Relaxed structures: AlN

Hydrostatic pressure was applied to AlN. The atoms and the lattice relaxed at each pressure.

AlN (P63mc), at 5 GPa, relaxed in PBEsol (VASP):
{"group": "P6_3mc", "cell": {"a": 3.091, "c": 4.939}, "sites": [["Al", "2b", "1/3", "2/3", 0.9988], ["N", "2b", "1/3", "2/3", 0.3812]]}

AlN (P63mc), at 10 GPa, relaxed in PBEsol (VASP):
{"group": "P6_3mc", "cell": {"a": 3.071, "c": 4.897}, "sites": [["Al", "2b", "1/3", "2/3", 0.9985], ["N", "2b", "1/3", "2/3", 0.3815]]}

AlN (P63mc), at 20 GPa, relaxed in PBEsol (VASP):
{"group": "P6_3mc", "cell": {"a": 3.035, "c": 4.82}, "sites": [["Al", "2b", "1/3", "2/3", 0.9978], ["N", "2b", "1/3", "2/3", 0.3822]]}
